Relaxed structures: MgCuP

Shear strain was applied to MgCuP between [001] and [010]. The strain is the decrease of the right angle between them, in hundredths of a radian. Indices refer to the conventional cell of the ordered crystal (Pnma). Only the atoms relaxed in the strained cells.

MgCuP (Pnma), +1.8% shear strain between [001] and [010], relaxed in PBE (VASP):
{"group": "P2_1/c", "cell": {"a": 3.852, "b": 6.529, "c": 8.057, "beta": 117.53}, "sites": [["Cu", "4e", 0.1886, 0.127, 0.9385], ["Mg", "4e", 0.4296, 0.5313, 0.1794], ["P", "4e", 0.1294, 0.7465, 0.3778]]}

MgCuP (Pnma), +3.6% shear strain between [001] and [010], relaxed in PBE (VASP):
{"group": "P2_1/c", "cell": {"a": 3.853, "b": 6.529, "c": 7.996, "beta": 116.72}, "sites": [["Cu", "4e", 0.1885, 0.127, 0.9384], ["Mg", "4e", 0.4296, 0.5313, 0.1793], ["P", "4e", 0.1311, 0.7465, 0.3777]]}

MgCuP (Pnma), +5.4% shear strain between [001] and [010], relaxed in PBE (VASP):
{"group": "P2_1/c", "cell": {"a": 3.854, "b": 6.529, "c": 7.936, "beta": 115.91}, "sites": [["Cu", "4e", 0.1884, 0.127, 0.9383], ["Mg", "4e", 0.4298, 0.5313, 0.1792], ["P", "4e", 0.1327, 0.7466, 0.3777]]}
